Relaxed structures: CsSnBrI2

Superlattices of CsSnBrI2 and CsSnBrCl2 were built with (001) interfaces. Each has n planes of I and then n of Cl, and n was varied. Each stands free: its atoms and lattice relaxed, so the two kinds of layer share one in-plane lattice. The two pure crystals are given unstrained, in the same structure.

CsSnBrICl (P4/mmm), 2 + 2 superlattice, unstable to distortion according to a learned potential, relaxed in PBEsol (GPAW):
{"group": "P4/mmm", "cell": {"a": 5.878, "c": 23.038}, "sites": [["Br", "1a", 0, 0, 0], ["Br", "1b", 0, 0, 0.5], ["Br", "2g", 0, 0, 0.2472], ["Cl", "4i", 0, 0.5, 0.1235], ["Cs", "1c", 0.5, 0.5, 0], ["Cs", "1d", 0.5, 0.5, 0.5], ["Cs", "2h", 0.5, 0.5, 0.2274], ["I", "4i", 0, 0.5, 0.3661], ["Sn", "2g", 0, 0, 0.1248], ["Sn", "2g", 0, 0, 0.3752]]}
